Relaxed structures: BeZn2Te3

In BeZn2Te3, every Zn atom was replaced by Cd or Hg. Each began in the structure of BeZn2Te3, and the atoms and the lattice relaxed within its symmetry.

BeZn2Te3 (P3m1), relaxed in r2SCAN (our DFT code):
{"group": "P3m1", "cell": {"a": 4.219, "c": 10.354}, "sites": [["Be", "1a", 0, 0, 0.5005], ["Te", "1a", 0, 0, 0.7366], ["Te", "1b", "1/3", "2/3", 0.0821], ["Te", "1c", "2/3", "1/3", 0.4289], ["Zn", "1b", "1/3", "2/3", 0.8281], ["Zn", "1c", "2/3", "1/3", 0.1739]]}

BeZn2Te3 (P3m1), relaxed in rev-vdW-DF2 (VASP):
{"group": "P3m1", "cell": {"a": 4.225, "c": 10.382}, "sites": [["Be", "1a", 0, 0, 0.5], ["Te", "1a", 0, 0, 0.7353], ["Te", "1b", "1/3", "2/3", 0.082], ["Te", "1c", "2/3", "1/3", 0.43], ["Zn", "1b", "1/3", "2/3", 0.8279], ["Zn", "1c", "2/3", "1/3", 0.1748]]}

BeCd2Te3 (P3m1), relaxed in r2SCAN (our DFT code):
{"group": "P3m1", "cell": {"a": 4.413, "c": 11.009}, "sites": [["Be", "1a", 0, 0, 0.502], ["Cd", "1b", "1/3", "2/3", 0.8249], ["Cd", "1c", "2/3", "1/3", 0.183], ["Te", "1a", 0, 0, 0.7223], ["Te", "1b", "1/3", "2/3", 0.079], ["Te", "1c", "2/3", "1/3", 0.4387]]}

BeCd2Te3 (P3m1), relaxed in rev-vdW-DF2 (VASP):
{"group": "P3m1", "cell": {"a": 4.407, "c": 11.026}, "sites": [["Be", "1a", 0, 0, 0.501], ["Cd", "1b", "1/3", "2/3", 0.825], ["Cd", "1c", "2/3", "1/3", 0.1841], ["Te", "1a", 0, 0, 0.7211], ["Te", "1b", "1/3", "2/3", 0.079], ["Te", "1c", "2/3", "1/3", 0.4398]]}

BeHg2Te3 (P3m1), relaxed in r2SCAN (our DFT code):
{"group": "P3m1", "cell": {"a": 4.424, "c": 10.995}, "sites": [["Be", "1a", 0, 0, 0.501], ["Hg", "1b", "1/3", "2/3", 0.8256], ["Hg", "1c", "2/3", "1/3", 0.1846], ["Te", "1a", 0, 0, 0.7209], ["Te", "1b", "1/3", "2/3", 0.0785], ["Te", "1c", "2/3", "1/3", 0.4394]]}

BeHg2Te3 (P3m1), relaxed in rev-vdW-DF2 (VASP):
{"group": "P3m1", "cell": {"a": 4.422, "c": 11.049}, "sites": [["Be", "1a", 0, 0, 0.5], ["Hg", "1b", "1/3", "2/3", 0.8256], ["Hg", "1c", "2/3", "1/3", 0.1861], ["Te", "1a", 0, 0, 0.7191], ["Te", "1b", "1/3", "2/3", 0.0782], ["Te", "1c", "2/3", "1/3", 0.441]]}

BeCd2Te3 (P3m1), held on the lattice of BeZn2Te3, relaxed in r2SCAN (our DFT code):
{"group": "P3m1", "cell": {"a": 4.219, "c": 10.355}, "sites": [["Be", "1a", 0, 0, 0.4956], ["Cd", "1b", "1/3", "2/3", 0.8248], ["Cd", "1c", "2/3", "1/3", 0.1859], ["Te", "1a", 0, 0, 0.7202], ["Te", "1b", "1/3", "2/3", 0.0802], ["Te", "1c", "2/3", "1/3", 0.4434]]}

BeCd2Te3 (P3m1), held on the lattice of BeZn2Te3, relaxed in PBEsol (our DFT code):
{"group": "P3m1", "cell": {"a": 4.183, "c": 10.269}, "sites": [["Be", "1a", 0, 0, 0.494], ["Cd", "1b", "1/3", "2/3", 0.8247], ["Cd", "1c", "2/3", "1/3", 0.1868], ["Te", "1a", 0, 0, 0.7194], ["Te", "1b", "1/3", "2/3", 0.0804], ["Te", "1c", "2/3", "1/3", 0.4447]]}

BeCd2Te3 (P3m1), held on the lattice of BeZn2Te3, relaxed in rev-vdW-DF2 (VASP):
{"group": "P3m1", "cell": {"a": 4.225, "c": 10.382}, "sites": [["Be", "1a", 0, 0, 0.4944], ["Cd", "1b", "1/3", "2/3", 0.8247], ["Cd", "1c", "2/3", "1/3", 0.1869], ["Te", "1a", 0, 0, 0.7191], ["Te", "1b", "1/3", "2/3", 0.0802], ["Te", "1c", "2/3", "1/3", 0.4447]]}
